Relaxed structures: W6Mo

One point defect at a time was put into W6Mo: W vacancy (next to 1 Mo and 7 W); W vacancy (next to 2 Mo and 6 W). The perfect cell has 28 atoms. Its lattice was held, and the atoms relaxed.

A neutral W vacancy (next to 1 Mo and 7 W) in W6Mo (C2/m), 28-atom cell, relaxed in r2SCAN:
27
Lattice="0.5527 -4.4748 -5.4582 0.5527 4.4748 -5.4582 8.8238 -2.2374 2.7271" pbc="T T T"
W 2.075 0.001 -7.599
W 5.942 -2.222 -7.202
Mo 0.696 -2.236 -6.82
W 4.57 0.001 -6.433
W 8.403 -2.223 -6.043
W 3.158 2.234 -5.655
W 3.17 -2.234 -5.648
W 7.037 -4.474 -5.264
W 1.802 -4.471 -4.866
W 1.792 -0.004 -4.865
W 5.675 -2.221 -4.497
W 5.67 2.221 -4.495
Mo 9.496 -0.001 -4.094
W 4.294 -4.477 -3.709
W 4.301 0.001 -3.715
W 8.128 -2.219 -3.333
W 8.126 2.218 -3.334
W 2.895 -2.235 -2.929
W 2.885 2.234 -2.927
W 6.753 0 -2.563
W 6.767 -4.475 -2.501
W 1.515 -0.002 -2.147
W 5.386 -2.251 -1.744
Mo 9.209 -4.476 -1.357
Mo 9.216 0.003 -1.36
W 3.992 -0.001 -0.977
W 7.845 -2.251 -0.583

A neutral W vacancy (next to 1 Mo and 7 W) in W6Mo (C2/m), 28-atom cell, relaxed in PBEsol:
27
Lattice="0.5492 -4.4539 -5.4272 0.5492 4.4539 -5.4272 8.7865 -2.2269 2.7136" pbc="T T T"
W 2.064 0.001 -7.555
W 5.916 -2.214 -7.163
Mo 0.69 -2.226 -6.779
W 4.55 0.001 -6.396
W 8.366 -2.209 -6.006
W 3.156 -2.224 -5.616
W 3.142 2.224 -5.622
W 7.007 -4.453 -5.232
W 1.791 -4.449 -4.838
W 1.781 -0.005 -4.838
W 5.65 -2.209 -4.47
W 5.645 2.208 -4.469
Mo 9.454 -0.002 -4.069
W 4.277 -4.457 -3.687
W 4.279 0.002 -3.694
W 8.094 -2.211 -3.31
W 8.091 2.21 -3.31
W 2.881 -2.223 -2.911
W 2.87 2.223 -2.911
W 6.725 0 -2.55
W 6.739 -4.454 -2.483
W 1.504 -0.002 -2.134
W 5.364 -2.239 -1.735
Mo 9.174 0.003 -1.35
Mo 9.172 -4.456 -1.345
W 3.975 -0.001 -0.973
W 7.813 -2.243 -0.577

A neutral W vacancy (next to 2 Mo and 6 W) in W6Mo (C2/m), 28-atom cell, relaxed in r2SCAN:
27
Lattice="0.5527 -4.4748 -5.4582 0.5527 4.4748 -5.4582 8.8238 -2.2374 2.7271" pbc="T T T"
W 2.045 0.003 -7.594
W 5.957 -2.237 -7.221
W 4.54 -0.002 -6.434
W 8.411 -2.236 -6.086
W 3.171 -2.241 -5.66
W 3.179 2.24 -5.653
W 7.045 -4.489 -5.252
W 7.047 0.015 -5.251
W 1.778 -4.477 -4.865
W 1.796 0.002 -4.866
W 5.651 -2.238 -4.487
W 5.679 2.238 -4.483
Mo 9.498 -4.492 -4.084
Mo 9.502 0.018 -4.087
W 4.265 -4.477 -3.702
W 4.274 0.003 -3.697
W 8.137 -2.237 -3.324
W 2.904 -2.233 -2.922
W 2.895 2.233 -2.921
W 6.767 -4.489 -2.543
W 6.772 0.014 -2.545
W 1.486 -0.002 -2.131
W 5.399 -2.24 -1.758
Mo 9.226 -4.489 -1.385
Mo 9.229 0.014 -1.383
W 3.999 0.002 -0.976
W 7.868 -2.238 -0.566

A neutral W vacancy (next to 2 Mo and 6 W) in W6Mo (C2/m), 28-atom cell, relaxed in PBEsol:
27
Lattice="0.5492 -4.4539 -5.4272 0.5492 4.4539 -5.4272 8.7865 -2.2269 2.7136" pbc="T T T"
W 2.032 0.003 -7.55
W 5.928 -2.226 -7.181
W 4.519 -0.004 -6.397
W 8.375 -2.227 -6.051
W 3.152 -2.231 -5.626
W 3.163 2.23 -5.62
W 7.015 -4.465 -5.222
W 7.017 0.012 -5.222
W 1.765 -4.456 -4.838
W 1.785 0.002 -4.836
W 5.627 -2.228 -4.463
W 5.655 2.229 -4.457
Mo 9.457 -4.472 -4.059
Mo 9.461 0.019 -4.062
W 4.245 -4.456 -3.681
W 4.256 0.003 -3.677
W 8.103 -2.227 -3.303
W 2.889 -2.221 -2.905
W 2.879 2.221 -2.904
W 6.739 -4.471 -2.528
W 6.744 0.016 -2.529
W 1.48 -0.002 -2.116
W 5.378 -2.229 -1.748
Mo 9.186 -4.465 -1.371
Mo 9.189 0.011 -1.371
W 3.981 0.003 -0.97
W 7.835 -2.227 -0.558
